Crystal record: LaLu2Ga2 (I4/mmm)

LaLu2Ga2 was modelled from LaSc2Ga2 (I4/mmm) by replacing Sc by Lu.

Structure relaxed by r2SCAN in our DFT code. Also run on that structure: PBEsol+SOC (VASP). Relaxed separately: the hybrid HSE06 (our DFT code) and PBEsol (our DFT code).

Computing times, on virtual CPUs of a shared AMD EPYC server
Method | k-points | One run
r2SCAN (our DFT code) | 9×9×9 | 57 s on 1 CPU
PBEsol (our DFT code) | 9×9×9 | 32 s on 1 CPU
PBEsol+SOC (VASP) | 9×9×9 | not given
r2SCAN+rVV10 (our DFT code) | 9×9×9 | 33 s on 1 CPU
HSE06 (our DFT code) | 7×7×7 | 48 s on 6 CPUs
One run is the wall time to compute the 5-atom cell from scratch, at fixed geometry with those k-points, plus any analysis of its bands, orbitals and charges, which differs between methods.

HSE06 tends to make a metal's bands too wide and its moments too large, so a GGA is often nearer to measurement. The density of states is a broadened average over interpolated bands, and can be 20% or more from the value at the Fermi level itself.

Property | Method and value
Formation energy (eV/atom) | r2SCAN gives −0.536, HSE06 gives −0.531, PBEsol gives −0.447
Volume per atom (Å³) | r2SCAN gives 26.04, HSE06 gives 26.60, PBEsol gives 25.12
Bulk modulus (GPa) | HSE06 gives 59, PBEsol gives 62
Density of states at E_F (states/eV per atom) | r2SCAN gives 0.53, HSE06 gives 0.41, PBEsol gives 0.68, PBEsol+SOC gives 0.71
Shear modulus (GPa) | HSE06 gives 37, PBEsol gives 34
Debye temperature from elasticity (K) | HSE06 gives 239, PBEsol gives 229
Highest phonon at Γ (cm⁻¹) | r2SCAN gives 217, HSE06 gives 215, PBEsol gives 225

It has no band gap in r2SCAN, and the states at the Fermi level are mainly Lu d, Ga p and La d. It has none in HSE06 either.

At 0 K, r2SCAN finds no imaginary vibration at the zone centre.

Tetragonal, I4/mmm (No. 139), with a = 4.560 Å, c = 12.524 Å
Lu 4d (0, 1/2, 1/4)
Ga 4e (0, 0, 0.4011)
La 2a (0, 0, 0)